Relaxed structures: La6As2SbBi3

In La6As2SbBi3, one Bi atom in 9 (site 2 of 2) was replaced by P or Te. All runs used one cell of 36 atoms, in which the atoms and the lattice relaxed.

La6As2SbBi3 (P-1), relaxed in r2SCAN:
{"group": "P-1", "cell": {"a": 4.579, "b": 9.202, "c": 10.267, "alpha": 76.82, "beta": 77.12, "gamma": 89.99}, "sites": [["As", "2i", 0.3319, 0.1646, 0.3362], ["Bi", "1a", 0, 0, 0], ["Bi", "2i", 0.3351, 0.6679, 0.3298], ["La", "2i", 0.1673, 0.5967, 0.6653], ["La", "2i", 0.1713, 0.0731, 0.6575], ["La", "2i", 0.4942, 0.2491, 0.0116], ["Sb", "1c", 0, 0.5, 0]]}

La6As2SbBi3 (P-1), relaxed in PBEsol:
{"group": "P-1", "cell": {"a": 4.502, "b": 9.063, "c": 10.108, "alpha": 76.74, "beta": 77.15, "gamma": 89.98}, "sites": [["As", "2i", 0.3319, 0.1649, 0.3361], ["Bi", "1a", 0, 0, 0], ["Bi", "2i", 0.3357, 0.6681, 0.3287], ["La", "2i", 0.1673, 0.5976, 0.6654], ["La", "2i", 0.1714, 0.0723, 0.6573], ["La", "2i", 0.4936, 0.2494, 0.0128], ["Sb", "1c", 0, 0.5, 0]]}

P substituting for Bi (site 2 of 2) in La6As2SbBi3 (P-1), 1 in 9, relaxed in r2SCAN:
36
Lattice="-2.1426 4.565 8.8978 -7.8125 2.2831 -8.9146 -9.9545 -6.8473 -0.0165" pbc="T T T"
As -11.509 0.002 -7.455
La -8.484 -0.002 -6.7
Bi -15.195 -2.282 -5.967
La -12.039 -2.388 -5.23
Sb -8.899 -2.293 -4.464
Sb -8.826 2.284 -4.459
La -15.721 0.015 -3.609
La -5.612 2.283 -3.573
P -12.569 -4.564 -2.975
Bi -12.521 -0.003 -2.976
La -9.495 -4.566 -2.271
La -9.289 0.008 -2.24
La -9.294 4.558 -2.238
As -16.187 -2.291 -1.497
As -6.231 0.012 -1.482
La -13.175 -2.377 -0.761
La -3.221 0.097 -0.748
La -13.227 2.286 -0.656
Bi -9.955 -6.846 -0.019
Bi -9.949 -2.284 -0.023
Bi -9.956 2.283 -0.019
La -6.68 -2.286 0.636
La -16.649 0 0.614
La -6.691 2.288 0.65
As -13.656 -0.018 1.451
As -3.692 2.301 1.453
La -10.611 -4.56 2.205
La -10.612 -0.003 2.191
Bi -7.377 -0.001 2.943
Bi -7.389 4.567 2.95
La -4.168 -0.004 3.567
La -14.182 -2.178 3.664
Sb -11.041 -2.273 4.436
La -7.91 2.269 5.307
Bi -4.709 2.286 5.936
As -8.435 -0.002 7.415

P substituting for Bi (site 2 of 2) in La6As2SbBi3 (P-1), 1 in 9, relaxed in PBEsol:
36
Lattice="-2.1112 4.491 8.758 -7.6888 2.2433 -8.7709 -9.8013 -6.7362 -0.0145" pbc="T T T"
Bi -17.487 -4.493 -8.783
As -11.329 -0.002 -7.331
La -8.361 -0.006 -6.589
Bi -14.971 -2.246 -5.873
La -11.848 -2.358 -5.151
Sb -8.678 2.245 -4.384
La -15.479 0.009 -3.541
La -5.518 2.245 -3.507
P -12.364 -4.492 -2.924
Bi -12.316 -0.003 -2.927
La -9.345 -4.492 -2.238
La -9.133 0.005 -2.205
La -9.137 4.484 -2.201
As -15.939 -2.255 -1.472
As -6.136 0.011 -1.457
La -12.971 -2.344 -0.746
La -3.172 0.101 -0.728
La -13.03 2.243 -0.639
Bi -9.792 -2.246 -0.019
Bi -9.804 2.243 -0.017
La -6.576 -2.247 0.621
La -16.389 -0.005 0.602
La -6.586 2.25 0.633
As -13.442 -0.027 1.424
As -3.639 2.271 1.444
La -10.459 -4.484 2.173
La -10.459 -0.004 2.162
Bi -7.272 -0.001 2.899
Bi -7.287 4.489 2.904
La -4.097 -0.001 3.508
La -13.962 -2.139 3.611
Sb -10.868 -2.238 4.367
Sb -10.867 2.234 4.366
La -7.792 2.233 5.233
Bi -4.629 2.246 5.848
As -8.32 -0.002 7.295

Te substituting for Bi (site 2 of 2) in La6As2SbBi3 (P-1), 1 in 9, relaxed in r2SCAN:
36
Lattice="-2.1581 4.5715 8.9352 -7.8387 2.2832 -8.9432 -9.9983 -6.857 -0.0098" pbc="T T T"
As -11.556 -0.003 -7.476
La -8.488 -0.002 -6.717
Bi -15.248 -2.295 -5.973
La -12.049 -2.268 -5.369
Sb -8.931 -2.293 -4.474
Sb -8.916 2.283 -4.475
La -15.78 -0.003 -3.619
La -5.802 2.285 -3.606
Te -12.581 -4.573 -2.98
Bi -12.577 -0.015 -2.978
La -9.346 -0.001 -2.235
La -9.344 4.569 -2.234
As -16.263 -2.297 -1.49
As -6.264 0.009 -1.479
La -13.263 2.284 -0.669
La -13.272 -2.268 -0.648
La -3.275 -0.02 -0.635
Bi -10.009 -6.851 -0.017
Bi -10.006 -2.295 -0.017
Bi -9.999 2.286 -0.008
La -6.737 -2.285 0.647
La -16.731 -0.001 0.638
La -6.738 2.283 0.648
As -13.719 -0.006 1.468
As -3.712 2.29 1.456
La -10.65 -4.572 2.218
La -10.645 0 2.217
Bi -7.416 -0.003 2.961
Bi -7.41 4.58 2.972
La -14.208 -2.307 3.569
La -4.216 0 3.604
Sb -11.089 -2.279 4.461
La -7.94 2.285 5.326
Bi -4.739 2.299 5.964
La -11.471 -0.001 6.706
As -8.446 0 7.457

Te substituting for Bi (site 2 of 2) in La6As2SbBi3 (P-1), 1 in 9, relaxed in PBEsol:
36
Lattice="-2.1287 4.4985 8.8007 -7.7146 2.2453 -8.8037 -9.8456 -6.7472 -0.0058" pbc="T T T"
As -11.376 -0.004 -7.355
La -8.369 -0.003 -6.609
Bi -15.023 -2.257 -5.878
La -11.863 -2.244 -5.276
Sb -8.791 -2.256 -4.403
Sb -8.774 2.246 -4.403
La -15.539 -0.002 -3.55
La -5.701 2.248 -3.541
Te -12.378 -4.5 -2.929
Bi -12.374 -0.013 -2.926
La -9.19 -0.001 -2.2
La -9.188 4.494 -2.198
As -16.014 -2.26 -1.462
As -6.169 0.007 -1.456
La -13.067 -2.243 -0.636
La -3.223 -0.009 -0.628
La -13.063 2.247 -0.644
Bi -9.851 -2.257 -0.011
Bi -0.008 0.005 -0.006
Bi -9.845 2.249 -0.004
La -6.629 -2.249 0.634
La -16.471 -0.002 0.628
La -6.632 2.247 0.636
As -3.657 2.252 1.44
As -13.508 -0.006 1.453
La -10.5 -4.499 2.191
La -10.495 -0.001 2.189
Bi -7.313 -0.003 2.918
Bi -7.309 4.505 2.929
La -13.993 -2.258 3.526
La -4.149 -0.001 3.542
Sb -10.92 -2.243 4.397
La -7.823 2.247 5.255
Bi -4.66 2.259 5.875
La -11.306 -0.001 6.604
As -8.32 0.001 7.345
